Relaxed structures: Ni2GaAs

Films of Ni2GaAs with (100) faces were cut to different thicknesses. Each has the bulk's composition, and bare surfaces. Indices refer to the conventional cell of the ordered crystal (Pmn21). The in-plane lattice was held at the bulk's, and all atoms relaxed.

The (100) surface of Ni2GaAs (Pmn21), 3.5 Å film, relaxed in PBE (VASP):
8
Lattice="5.4503 0 0 0 5.8462 0 0 0 14.7365" pbc="T T F"
Ga 0 0 6.066
As 2.725 2.923 6.109
Ni 1.409 1.461 7.368
Ni 4.041 1.462 7.368
Ni 1.409 4.385 7.368
Ni 4.041 4.385 7.368
As 2.725 0 8.627
Ga 0 2.923 8.67

The (100) surface of Ni2GaAs (Pmn21), 5.2 Å film, relaxed in PBE (VASP):
12
Lattice="5.4503 0 0 0 5.8462 0 0 0 16.4731" pbc="T T F"
As 2.372 2.524 6.446
Ga 5.139 0.412 6.598
Ni 4.103 4.047 6.67
Ni 1.471 4.679 6.719
Ni 1.394 1.182 8.237
Ni 3.924 1.845 8.237
Ga 0.297 3.319 8.237
As 3.063 5.41 8.237
Ni 4.103 4.047 9.803
Ni 1.471 4.679 9.754
Ga 5.139 0.412 9.876
As 2.372 2.524 10.027

The (100) surface of Ni2GaAs (Pmn21), 6.9 Å film, relaxed in PBE (VASP):
16
Lattice="5.4503 0 0 0 5.8462 0 0 0 18.2096" pbc="T T F"
As 2.333 2.498 6.308
Ga 5.133 0.354 6.645
Ni 4.056 4.024 6.722
Ni 1.476 4.637 6.711
Ni 1.385 1.22 8.144
Ni 3.935 1.831 8.102
Ga 0.275 3.433 8.341
As 3.008 5.388 8.264
Ga 5.175 0.509 9.868
As 2.443 2.465 9.946
Ni 4.066 4.143 10.066
Ni 1.515 4.754 10.108
Ni 1.395 1.101 11.488
Ni 3.974 1.714 11.499
Ga 0.317 3.277 11.565
As 3.117 5.422 11.902
